Crystal record: Pb3GeSSeTe2 (Pmm2)

Pb3GeSSeTe2 was derived from Pb4SSeTe2 (Pmm2; itself made from Pb2SSe by substitution) by replacing 25% of the Pb by Ge in an ordered pattern.

PBE: plane-wave DFT (GPAW), gave the structure
SevenNet-l3i5: machine-learned potential, relaxed for itself

Computing times, on virtual CPUs of a shared server
Method | k-points | One run
PBE (GPAW) | 6×4×3 | 2.3 min on 2 CPUs
SevenNet-l3i5 | n/a | under 1 s on 1 CPU
One run is the wall time to compute the 8-atom cell from scratch, at fixed geometry with those k-points, plus any analysis of its bands, orbitals and charges, which differs between methods.

A machine-learned potential finds that this structure, once disturbed, distorts and gains at least 6 meV per atom. Spin-orbit coupling is left out of the properties listed below, though the crystal holds Pb and Te. The formation energy's elemental references include the S8 molecule.

The crystal is orthorhombic (Pmm2). Its primitive cell in fractional coordinates:
a, b, c = 4.351, 6.22, 8.94 Å; α, β, γ = 90°, 90°, 90°
S 0 0.5 0.4949
Se 0.5 0 0.7436
Te 0 0.5 0.9966
Te 0.5 0 0.2113
Ge 0 0 0.0023
Pb 0.5 0.5 0.2817
Pb 0 0 0.5235
Pb 0.5 0.5 0.7461

Ge has 4 Te at 2.87 to 3.11 Å.

Property | PBE | SevenNet-l3i5
Band gap (eV) | 0.56 | n/a
Formation energy (eV/atom) | −0.365 | −0.375
Volume per atom (Å³) | 30.24 | 30.28
Harmonic-mean electron mass (m_e) | 0.147 | n/a
Harmonic-mean hole mass (m_e) | 0.16 | n/a

In PBE the gap is direct; the valence edge is mainly Te p and Ge s.

At 0 K, SevenNet-l3i5 finds it unstable, with imaginary vibration at the zone centre (down to 65i cm⁻¹).